Relaxed structures: RuAlO4

In RuAlO4, one O atom in 24 (next to 2 Al and 1 Ru) was replaced by N or S. All runs used one cell of 36 atoms, in which the atoms and the lattice relaxed.

N substituting for O (next to 2 Al and 1 Ru) in RuAlO4 (P21/c), 1 in 24, spin-polarized, relaxed in PBEsol (doubtful):
36
Lattice="5.3194 4.4402 0.012 2.1589 -4.4734 -4.917 -3.1985 4.4522 -4.8962" pbc="T T T"
O 0.471 0.838 -9.092
O 1.681 3.099 -8.083
O 4.335 3.528 -8.137
Ru 0.566 -0.036 -7.368
Al 3.206 2.183 -7.368
O -0.584 1.311 -6.669
O 2.102 0.856 -6.586
O 4.746 1.312 -6.644
O 2.114 5.36 -6.553
O 3.275 -1.371 -5.66
O 3.261 3.095 -5.693
O 0.637 -0.894 -5.625
O 0.672 3.566 -5.647
N -1.966 3.137 -5.433
Ru -0.583 2.252 -4.952
Al 2.124 0.005 -4.883
Al 7.396 0.058 -4.877
Ru 4.777 2.22 -4.929
Al 2.136 4.434 -4.892
O 3.658 0.868 -4.178
O 6.326 1.318 -4.154
O 3.642 5.268 -4.171
O 0.995 1.339 -4.144
O 0.99 5.784 -4.136
O 2.186 -0.904 -3.169
O -0.464 3.098 -3.168
O 4.885 3.077 -3.162
O 2.183 3.541 -3.209
Al 6.416 2.127 -2.542
Al 1.062 2.197 -2.466
Ru 3.734 4.421 -2.457
Ru 3.751 -0.002 -2.448
O -0.036 0.867 -1.68
O 2.596 1.33 -1.723
O 3.81 3.569 -0.72
Ru 2.654 2.224 0.001

S substituting for O (next to 2 Al and 1 Ru) in RuAlO4 (P21/c), 1 in 24, spin-polarized, relaxed in r2SCAN (doubtful):
36
Lattice="5.368 4.4687 -0.0044 2.265 -4.5867 -4.9815 -3.2613 4.5383 -4.8938" pbc="T T T"
O 0.452 0.862 -9.118
O 4.401 3.571 -8.151
O 1.782 3.066 -8.145
Al 3.28 2.138 -7.453
Ru 0.632 -0.091 -7.42
Ru 0.589 4.45 -7.393
O -0.542 1.3 -6.694
O 4.815 1.309 -6.705
O 2.173 0.803 -6.644
O 2.137 5.342 -6.634
O 3.398 -1.463 -5.741
O 0.7 -0.922 -5.681
O 3.321 3.093 -5.731
O 0.755 3.556 -5.679
S -2.119 3.253 -5.606
Ru 4.929 -2.352 -4.991
Ru 4.798 2.246 -4.977
Al 2.223 -0.061 -4.946
Al 7.407 0.123 -4.866
Ru -0.411 2.176 -4.926
Al 2.145 4.513 -4.902
O 3.725 0.811 -4.219
O 6.357 1.324 -4.215
O 3.71 5.291 -4.206
O 0.979 5.865 -4.168
O 1.127 1.266 -4.097
O 2.332 -1.005 -3.276
O -0.413 3.106 -3.203
O 4.938 3.078 -3.23
O 2.223 3.594 -3.236
Al 6.555 2.052 -2.635
Al 1.117 2.219 -2.468
Ru 3.761 4.485 -2.472
O -0.116 0.944 -1.674
O 2.619 1.304 -1.717
O 3.807 3.661 -0.71

S substituting for O (next to 2 Al and 1 Ru) in RuAlO4 (P21/c), 1 in 24, spin-polarized, relaxed in PBEsol (doubtful):
36
Lattice="5.3274 4.4351 0.0405 2.2053 -4.5512 -4.9521 -3.2778 4.5044 -4.9127" pbc="T T T"
O 0.421 0.842 -9.111
O 1.662 3.06 -8.112
O 4.293 3.553 -8.115
Ru 0.56 -0.084 -7.402
Al 3.186 2.14 -7.399
Ru 0.518 4.431 -7.374
O -0.573 1.29 -6.685
O 4.736 1.29 -6.67
O 2.11 0.794 -6.618
O 2.093 5.296 -6.604
O 3.312 -1.463 -5.687
O 0.633 -0.92 -5.651
O 3.221 3.077 -5.71
S -2.2 3.172 -5.588
O 0.667 3.546 -5.648
Al 2.175 -0.078 -4.923
Ru -0.457 2.177 -4.908
Ru 4.723 2.225 -4.944
Al 2.116 4.453 -4.893
Al 7.323 0.142 -4.804
O 3.688 0.819 -4.187
O 6.279 1.338 -4.162
O 3.668 5.251 -4.163
O 0.963 5.836 -4.162
O 1.093 1.271 -4.101
O 2.256 -0.986 -3.228
O -0.47 3.092 -3.169
O 4.827 3.071 -3.167
O 2.155 3.569 -3.206
Al 6.47 2.045 -2.579
Al 1.081 2.201 -2.444
Ru 3.705 4.438 -2.436
O -0.093 0.905 -1.67
O 2.631 1.288 -1.709
O 3.752 3.628 -0.665
Ru 2.671 2.213 0.011
